Relaxed structures: CaMnO3

The amount of N in CaMnO3 was varied, by putting it in place of one O atom (5-fold site) in cells of 40 and 20 atoms. In each cell the atoms and the lattice relaxed.

CaMnO3 (Pnma), spin-polarized, not the ground state, relaxed in PBE (VASP):
{"group": "Pnma", "cell": {"a": 5.353, "b": 7.504, "c": 5.291}, "sites": [["Ca", "4c", 0.0433, 0.25, 0.9913], ["Mn", "4b", 0, 0, 0.5], ["O", "4c", 0.0154, 0.75, 0.5744], ["O", "8d", 0.21, 0.5386, 0.2087]]}

N substituting for O (5-fold site) in CaMnO3 (Pnma), 4.17% N, spin-polarized, not the ground state, relaxed in PBE (VASP):
40
Lattice="-5.3712 0.0062 -5.3091 5.3571 0.0029 -5.2949 -0.0047 -7.4971 -5.2955" pbc="T T T"
O -0.077 -5.609 -13.632
O 1.57 -7.208 -12.173
O -1.129 -7.215 -11.712
O -1.127 -4.047 -11.705
Mn -2.727 -7.489 -10.625
Ca 0.221 -5.654 -10.621
Mn 2.657 -3.753 -10.607
Ca -0.222 -1.93 -10.531
O -2.759 -5.613 -10.226
O 2.602 -5.608 -10.229
O 1.13 -3.472 -9.476
O 1.11 -0.286 -9.516
O -1.562 -3.444 -9.052
O -1.538 -0.286 -9.062
O 3.814 -3.458 -9.048
O -0.088 -5.627 -8.332
Ca -2.526 -5.555 -7.96
Ca 2.419 -1.875 -8.029
Ca -2.953 -1.826 -8.01
Mn -0.039 -0.01 -7.957
Ca 2.879 -5.649 -7.935
Mn -0.038 -3.751 -7.934
Mn 5.322 -3.746 -7.925
Mn -0.16 -7.479 -7.799
O 0.087 -1.875 -7.541
O 1.566 -7.229 -6.828
O -3.823 -4.006 -6.834
O 1.555 -4.043 -6.837
N -1.109 -7.202 -6.403
O -1.137 -4.059 -6.417
O -2.59 -1.871 -5.688
O 2.809 -1.882 -5.735
Mn 2.653 -0.017 -5.353
Ca 0.26 -5.562 -5.299
Mn 2.664 -3.74 -5.318
Ca -0.237 -1.831 -5.216
O 1.14 -3.45 -4.194
O 1.193 -0.263 -4.226
O -1.541 -0.283 -3.741
O 0.087 -1.86 -2.249

N substituting for O (5-fold site) in CaMnO3 (Pnma), 8.33% N, spin-polarized, not the ground state, relaxed in PBE (VASP):
20
Lattice="0.0268 -0.0069 5.3255 5.3899 -0.0049 0.0271 -0.0069 7.479 -0.0099" pbc="T T T"
Ca 0.267 1.888 0.021
Ca 5.179 5.586 0.133
O 2.63 1.879 0.361
O 1.17 4.021 1.125
O 1.202 7.204 1.061
O 3.857 4.022 1.579
O 3.877 7.192 1.59
O 5.355 1.858 2.316
Ca 2.838 1.891 2.625
Ca 2.421 5.635 2.577
Mn 5.339 3.724 2.713
Mn 5.226 7.469 2.82
O 0.107 5.609 3.074
O 1.613 0.255 3.763
O 1.582 3.465 3.797
N 4.298 0.271 4.231
O 4.284 3.391 4.224
O 2.875 5.59 4.9
Mn 2.666 7.465 5.243
Mn 2.696 3.731 5.291
